Relaxed structures: Ru

Films of Ru with (110) faces were cut to different thicknesses. Each has the bulk's composition, and bare surfaces. The in-plane lattice was held at the bulk's, and all atoms relaxed.

The (110) surface of Ru (Fm-3m), 5.4 Å film, relaxed in PBE (Quantum ESPRESSO):
4
Lattice="2.6959 0 0 0 3.8126 0 0 0 17.0413" pbc="T T F"
Ru 1.348 1.906 6.668
Ru 0 0 7.767
Ru 1.348 1.906 9.274
Ru 0 0 10.373

The (110) surface of Ru (Fm-3m), 6.7 Å film, relaxed in PBE (Quantum ESPRESSO):
5
Lattice="2.6959 0 0 0 3.8126 0 0 0 18.3885" pbc="T T F"
Ru 1.348 1.906 6.644
Ru 0 0 7.79
Ru 1.348 1.906 9.194
Ru 0 0 10.599
Ru 1.348 1.906 11.744

The (110) surface of Ru (Fm-3m), 8.1 Å film, relaxed in PBE (Quantum ESPRESSO):
6
Lattice="2.6959 0 0 0 3.8126 0 0 0 19.7356" pbc="T T F"
Ru 1.348 1.906 6.657
Ru 0 0 7.775
Ru 1.348 1.906 9.218
Ru 0 0 10.518
Ru 1.348 1.906 11.961
Ru 0 0 13.078

The (110) surface of Ru (Fm-3m), 9.4 Å film, relaxed in PBE (Quantum ESPRESSO):
7
Lattice="2.6959 0 0 0 3.8126 0 0 0 21.0827" pbc="T T F"
Ru 1.348 1.906 6.635
Ru 0 0 7.799
Ru 1.348 1.906 9.189
Ru 0 0 10.541
Ru 1.348 1.906 11.894
Ru 0 0 13.284
Ru 1.348 1.906 14.448
